Relaxed structures: Pb2BiTaO6

In Pb2BiTaO6 at 1.5 GPa, every Bi atom was replaced by Ti, Fe, Sb or La. Each began in the structure of Pb2BiTaO6, and the atoms and the lattice relaxed at 1.5 GPa within its symmetry.

Pb2BiTaO6 (Pmm2), at 1.5 GPa, relaxed in PBE (VASP):
{"group": "Pmm2", "cell": {"a": 3.945, "b": 7.993, "c": 5.444}, "sites": [["Bi", "1d", 0.5, 0.5, 0.371], ["O", "1a", 0, 0, 0.4866], ["O", "1b", 0, 0.5, 0.5658], ["O", "1c", 0.5, 0, 0.0755], ["O", "1d", 0.5, 0.5, 0.9596], ["O", "2h", 0.5, 0.228, 0.5431], ["Pb", "2g", 0, 0.2715, 0.8331], ["Ta", "1c", 0.5, 0, 0.4087]]}

Pb2TiTaO6 (Pmm2), at 1.5 GPa, spin-polarized, relaxed in PBE (VASP):
{"group": "Pmm2", "cell": {"a": 4.023, "b": 8.067, "c": 4.022}, "sites": [["O", "1a", 0, 0, 0.4637], ["O", "1b", 0, 0.5, 0.4639], ["O", "1c", 0.5, 0, 0.9629], ["O", "1d", 0.5, 0.5, 0.9627], ["O", "2h", 0.5, 0.249, 0.4639], ["Pb", "2g", 0, 0.2736, 0.9573], ["Ta", "1c", 0.5, 0, 0.4622], ["Ti", "1d", 0.5, 0.5, 0.4618]]}

Pb2FeTaO6 (Pmm2), at 1.5 GPa, spin-polarized, relaxed in PBE (VASP):
{"group": "Pmm2", "cell": {"a": 3.97, "b": 8.239, "c": 4.015}, "sites": [["Fe", "1d", 0.5, 0.5, 0.4495], ["O", "1a", 0, 0, 0.4925], ["O", "1b", 0, 0.5, 0.4748], ["O", "1c", 0.5, 0, 0.9776], ["O", "1d", 0.5, 0.5, 0.9672], ["O", "2h", 0.5, 0.2415, 0.4945], ["Pb", "2g", 0, 0.2811, 0.9088], ["Ta", "1c", 0.5, 0, 0.4516]]}

Pb2SbTaO6 (Pmm2), at 1.5 GPa, relaxed in PBE (VASP):
{"group": "Pmm2", "cell": {"a": 3.965, "b": 8.052, "c": 5.169}, "sites": [["O", "1a", 0, 0, 0.4898], ["O", "1b", 0, 0.5, 0.5537], ["O", "1c", 0.5, 0, 0.0559], ["O", "1d", 0.5, 0.5, 0.9779], ["O", "2h", 0.5, 0.2287, 0.5379], ["Pb", "2g", 0, 0.2699, 0.8392], ["Sb", "1d", 0.5, 0.5, 0.3807], ["Ta", "1c", 0.5, 0, 0.4076]]}

Pb2LaTaO6 (Pmm2), at 1.5 GPa, relaxed in PBE (VASP):
{"group": "Pmm2", "cell": {"a": 3.988, "b": 8.029, "c": 5.487}, "sites": [["La", "1d", 0.5, 0.5, 0.3641], ["O", "1a", 0, 0, 0.4875], ["O", "1b", 0, 0.5, 0.5612], ["O", "1c", 0.5, 0, 0.0855], ["O", "1d", 0.5, 0.5, 0.9575], ["O", "2h", 0.5, 0.2259, 0.5503], ["Pb", "2g", 0, 0.273, 0.8238], ["Ta", "1c", 0.5, 0, 0.4156]]}
